Trigonal Al4Ga4Sb5As3 from first principles

This crystal was derived from Al4B4P5As3 (P3m1; itself made from BP by substitution) by replacing P by Sb, then replacing B by Ga.

Method
Structure relaxed by PBE in the program VASP. Also run on that structure: the hybrid B3LYP (VASP). Relaxed separately: the machine-learned potential PET-OMat-S.

Computing times, on virtual CPUs of a shared server
Method | k-points | One run
PBE (VASP) | 7×7×1 | 4.5 min on 1 CPU
B3LYP (VASP) | 4×4×1 | 7.6 min on 6 CPUs
PET-OMat-S | n/a | under 1 s on 1 CPU
One run is the wall time to compute the 16-atom cell from scratch, at fixed geometry with those k-points, plus any analysis of its bands, orbitals and charges, which differs between methods.

An atom moved by 0.8 Å as the cell relaxed, so its bonds may not be those that it was built with.

Structure
The crystal is trigonal (P3m1). Its primitive cell in extended XYZ format, in Å:
16
Lattice="4.2624 0 0 -2.1312 3.6914 0 0 0 28.1034" pbc="T T T"
Ga 2.131 1.23 3.392
Ga 0 2.461 0.135
Ga 2.131 1.23 10.722
Ga 0 2.461 7.063
Al 2.131 1.23 17.656
Al 0 2.461 13.968
Al 2.131 1.23 24.571
Al 0 2.461 20.893
Sb 2.131 1.23 6.101
Sb 0 2.461 9.751
Sb 0 2.461 16.669
Sb 2.131 1.23 27.266
Sb 0 2.461 23.594
As 0 2.461 2.638
As 2.131 1.23 13.23
As 2.131 1.23 20.154

Properties
Property | PBE | B3LYP | PET-OMat-S
Band gap (eV) | 0.00 | 0.51 | n/a
Formation energy (eV/atom) | −0.219 | n/a | −0.212
Volume per atom (Å³) | 27.64 | n/a | 27.63
Bulk modulus (GPa) | n/a | n/a | 50

It has no band gap in PBE. mBJ in the program VASP has no result, as it failed a test of convergence.

Stability
At 0 K, PET-OMat-S finds no imaginary vibration in a supercell of 64 atoms.